Crystal record: NbRuN2 (Pmma)

NbRuN2 was modelled from NbMoN2 (Pmma; itself made from MoN by substitution) by replacing Mo by Ru.

We optimised the atoms and lattice with plane-wave PBE in GPAW, keeping the symmetry. For comparison we relaxed it with the machine-learned potential SevenNet-l3i5 and PBEsol (VASP).

Computing times, on virtual CPUs of a shared server
Method | k-points | One run
PBE (GPAW) | 6×12×7 | 3.6 min on 8 CPUs
PBEsol (VASP) | 6×12×7 | not given
r2SCAN (VASP) | 6×12×7 | not given
SevenNet-l3i5 | n/a | under 1 s on 1 CPU
One run is the wall time to compute the 8-atom cell from scratch, at fixed geometry with those k-points, plus any analysis of its bands, orbitals and charges, which differs between methods.

A machine-learned potential finds that this structure, once disturbed, distorts and gains at least 9 meV per atom. The density of states is a broadened average over interpolated bands, and can be 20% or more from the value at the Fermi level itself.

data_NbRuN2
_symmetry_space_group_name_H-M 'Pmma'
_symmetry_Int_Tables_number 51
_cell_length_a 5.756
_cell_length_b 2.895
_cell_length_c 4.917
_cell_angle_alpha 90
_cell_angle_beta 90
_cell_angle_gamma 90
loop_
_atom_site_label
_atom_site_fract_x
_atom_site_fract_y
_atom_site_fract_z
N1 0.25 0 0.3353
N2 0.75 0.5 0.1576
Nb1 0 0 0
Ru1 0 0.5 0.5

Method | Formation energy (eV/atom) | Volume per atom (Å³) | Density of states at E_F (states/eV per atom)
PBE | −0.286 | 10.24 | 0.61
SevenNet-l3i5 | −0.201 | 10.54 | n/a
PBEsol | −0.415 | 10.07 | 0.54

It has no band gap in PBE, and the states at the Fermi level are mainly Ru d and Nb d.

At 0 K, SevenNet-l3i5 finds it unstable, with imaginary vibration at the zone centre (down to 167i cm⁻¹).